Relaxed structures: SnF4

Sheets with different numbers of (001) layers were taken from layered SnF4, stacked as in the bulk. Each sheet stands free in vacuum, and its atoms and in-plane lattice relaxed.

SnF4 (I4/mmm), relaxed in r2SCAN+D3(BJ) (VASP):
{"group": "I4/mmm", "cell": {"a": 4.072, "c": 7.702}, "sites": [["F", "4c", 0, 0.5, 0], ["F", "4e", 0, 0, 0.2466], ["Sn", "2a", 0, 0, 0]]}

SnF4 (I4/mmm), relaxed in rev-vdW-DF2 (VASP):
{"group": "I4/mmm", "cell": {"a": 4.124, "c": 7.859}, "sites": [["F", "4c", 0, 0.5, 0], ["F", "4e", 0, 0, 0.2432], ["Sn", "2a", 0, 0, 0]]}

A sheet of SnF4 (I4/mmm), 1 layer, unstable to distortion according to a learned potential, relaxed in r2SCAN+D3(BJ) (VASP):
5
Lattice="4.1026 0 0 0 4.1026 0 0 0 16.8226" pbc="T T F"
F 0 0 6.53
Sn 0 0 8.411
F 2.051 0 8.411
F 0 2.051 8.411
F 0 0 10.293

A sheet of SnF4 (I4/mmm), 1 layer, unstable to distortion according to a learned potential, relaxed in rev-vdW-DF2 (VASP):
5
Lattice="4.1452 0 0 0 4.1452 0 0 0 16.8226" pbc="T T F"
F 0 0 6.514
Sn 0 0 8.411
F 2.073 0 8.411
F 0 2.073 8.411
F 0 0 10.308

A sheet of SnF4 (I4/mmm), 2 layers, relaxed in rev-vdW-DF2 (VASP):
10
Lattice="4.1336 0 0 0 4.1336 0 0 0 20.752" pbc="T T F"
F 0 0 6.49
Sn 0 0 8.387
F 2.067 0 8.371
F 0 2.067 8.371
F 0 0 10.299
F 2.067 2.067 10.453
F 2.067 0 12.381
F 0 2.067 12.381
Sn 2.067 2.067 12.365
F 2.067 2.067 14.262

A sheet of SnF4 (I4/mmm), 3 layers, relaxed in r2SCAN+D3(BJ) (VASP):
15
Lattice="4.0818 0 0 0 4.0818 0 0 0 24.6814" pbc="T T F"
F 0 0 6.588
Sn 0 0 8.47
F 2.041 0 8.451
F 0 2.041 8.451
F 0 0 10.37
F 2.041 2.041 10.441
F 2.041 0 12.341
F 0 2.041 12.341
Sn 2.041 2.041 12.341
F 2.041 2.041 14.24
F 0 0 14.311
Sn 0 0 16.211
F 2.041 0 16.23
F 0 2.041 16.23
F 0 0 18.094

A sheet of SnF4 (I4/mmm), 3 layers, relaxed in rev-vdW-DF2 (VASP):
15
Lattice="4.1302 0 0 0 4.1302 0 0 0 24.6814" pbc="T T F"
F 0 0 6.465
F 2.065 0 8.347
F 0 2.065 8.347
Sn 0 0 8.363
F 0 0 10.274
F 2.065 2.065 10.429
F 2.065 0 12.341
F 0 2.065 12.341
Sn 2.065 2.065 12.341
F 2.065 2.065 14.252
F 0 0 14.407
Sn 0 0 16.319
F 2.065 0 16.335
F 0 2.065 16.335
F 0 0 18.216
